Sc4S3Te3 (Cm)

Sc4S3Te3 was derived from Sb4S3Te3 (Cm; itself made from Bi2Te3 by substitution) by replacing Sb by Sc.

VASP relaxed the cell in rev-vdW-DF2, with PBE PAW potentials (S, Sc_sv, Te), a 450 eV cutoff, Gaussian smearing of 0.02 eV. That geometry also served for the hybrid B3LYP (VASP). A copy was also relaxed with the machine-learned potential PET-OMat-S+D3(BJ).

Computing times, on virtual CPUs of a shared Intel Xeon server
Method | k-points | One run
rev-vdW-DF2 (VASP) | 6×4×6 | 3.6 min on 4 CPUs
B3LYP (VASP) | 4×2×4 | 5.7 min on 16 CPUs
PET-OMat-S+D3(BJ) | n/a | under 1 s on 1 CPU
One run is the wall time to compute the 10-atom cell from scratch, at fixed geometry with those k-points, plus any analysis of its bands, orbitals and charges, which differs between methods.

Spin-orbit coupling is left out of the properties listed below, though the crystal holds Te. The formation energy's elemental references include the S8 molecule.

data_Sc4S3Te3
_symmetry_space_group_name_H-M 'Cm'
_symmetry_Int_Tables_number 8
_cell_length_a 19.175
_cell_length_b 3.891
_cell_length_c 6.786
_cell_angle_alpha 90
_cell_angle_beta 96.82
_cell_angle_gamma 90
loop_
_atom_site_label
_atom_site_fract_x
_atom_site_fract_y
_atom_site_fract_z
S1 0.3435 0 0.1245
S2 0.4963 0 0.494
S3 0.8388 0 0.6103
Sc1 0.9041 0 0.3138
Sc2 0.5908 0 0.21
Sc3 0.394 0 0.7995
Sc4 0.0853 0 0.6753
Te1 0.1803 0 0.3924
Te2 0.9955 0 0.9936
Te3 0.6714 0 0.8865

Property | rev-vdW-DF2 | B3LYP | PET-OMat-S+D3(BJ)
Band gap (eV) | 0.28 | 1.45 | n/a
Formation energy (eV/atom) | −1.556 | n/a | −1.540
Volume per atom (Å³) | 25.13 | n/a | 24.32
Bulk modulus (GPa) | n/a | n/a | 38

The rev-vdW-DF2 gap is so narrow that the bands may be crossed or inverted.

At 0 K, PET-OMat-S+D3(BJ) finds no imaginary vibration in a supercell of 80 atoms.